Relaxed structures: SnGe2SiO8

Hydrostatic pressure was applied to SnGe2SiO8. The atoms and the lattice relaxed at each pressure.

SnGe2SiO8 (Imm2), relaxed in LDA (GPAW):
{"group": "Imm2", "cell": {"a": 6.205, "b": 6.303, "c": 5.814}, "sites": [["Ge", "2a", 0, 0, 0.4997], ["Ge", "2b", 0, 0.5, 0.248], ["O", "4c", 0.2021, 0, 0.7349], ["O", "4c", 0.2064, 0, 0.2645], ["O", "4d", 0, 0.3137, 0.5115], ["O", "4d", 0, 0.3174, 0.9878], ["Si", "2b", 0, 0.5, 0.7541], ["Sn", "2a", 0, 0, 0.0008]]}

SnGe2SiO8 (Imm2), at 4 GPa, relaxed in r2SCAN (VASP):
{"group": "Imm2", "cell": {"a": 6.2, "b": 6.314, "c": 5.818}, "sites": [["Ge", "2a", 0, 0, 0.5001], ["Ge", "2b", 0, 0.5, 0.2477], ["O", "4c", 0.2032, 0, 0.7334], ["O", "4c", 0.2072, 0, 0.2659], ["O", "4d", 0, 0.3138, 0.5118], ["O", "4d", 0, 0.3178, 0.9873], ["Si", "2b", 0, 0.5, 0.7546], ["Sn", "2a", 0, 0, 0.0007]]}

SnGe2SiO8 (Imm2), at 4 GPa, relaxed in LDA (GPAW):
{"group": "Imm2", "cell": {"a": 6.168, "b": 6.262, "c": 5.798}, "sites": [["Ge", "2a", 0, 0, 0.4997], ["Ge", "2b", 0, 0.5, 0.2482], ["O", "4c", 0.2024, 0, 0.7349], ["O", "4c", 0.2069, 0, 0.2645], ["O", "4d", 0, 0.3131, 0.5114], ["O", "4d", 0, 0.317, 0.9878], ["Si", "2b", 0, 0.5, 0.754], ["Sn", "2a", 0, 0, 0.0009]]}

SnGe2SiO8 (Imm2), at 8 GPa, relaxed in r2SCAN (VASP):
{"group": "Imm2", "cell": {"a": 6.166, "b": 6.276, "c": 5.8}, "sites": [["Ge", "2a", 0, 0, 0.5], ["Ge", "2b", 0, 0.5, 0.2478], ["O", "4c", 0.2035, 0, 0.7334], ["O", "4c", 0.2078, 0, 0.2659], ["O", "4d", 0, 0.3132, 0.5118], ["O", "4d", 0, 0.3175, 0.9874], ["Si", "2b", 0, 0.5, 0.7545], ["Sn", "2a", 0, 0, 0.0008]]}

SnGe2SiO8 (Imm2), at 8 GPa, relaxed in LDA (GPAW):
{"group": "Imm2", "cell": {"a": 6.136, "b": 6.225, "c": 5.781}, "sites": [["Ge", "2a", 0, 0, 0.4996], ["Ge", "2b", 0, 0.5, 0.2483], ["O", "4c", 0.2026, 0, 0.7349], ["O", "4c", 0.2074, 0, 0.2645], ["O", "4d", 0, 0.3126, 0.5114], ["O", "4d", 0, 0.3168, 0.9879], ["Si", "2b", 0, 0.5, 0.7539], ["Sn", "2a", 0, 0, 0.001]]}

SnGe2SiO8 (Imm2), at 12 GPa, relaxed in r2SCAN (VASP):
{"group": "Imm2", "cell": {"a": 6.135, "b": 6.241, "c": 5.783}, "sites": [["Ge", "2a", 0, 0, 0.5], ["Ge", "2b", 0, 0.5, 0.2479], ["O", "4c", 0.2038, 0, 0.7333], ["O", "4c", 0.2082, 0, 0.266], ["O", "4d", 0, 0.3127, 0.5117], ["O", "4d", 0, 0.3173, 0.9874], ["Si", "2b", 0, 0.5, 0.7544], ["Sn", "2a", 0, 0, 0.0009]]}

SnGe2SiO8 (Imm2), at 12 GPa, relaxed in LDA (GPAW):
{"group": "Imm2", "cell": {"a": 6.105, "b": 6.191, "c": 5.765}, "sites": [["Ge", "2a", 0, 0, 0.4995], ["Ge", "2b", 0, 0.5, 0.2484], ["O", "4c", 0.2028, 0, 0.7349], ["O", "4c", 0.2078, 0, 0.2645], ["O", "4d", 0, 0.3122, 0.5113], ["O", "4d", 0, 0.3166, 0.9879], ["Si", "2b", 0, 0.5, 0.7538], ["Sn", "2a", 0, 0, 0.0011]]}
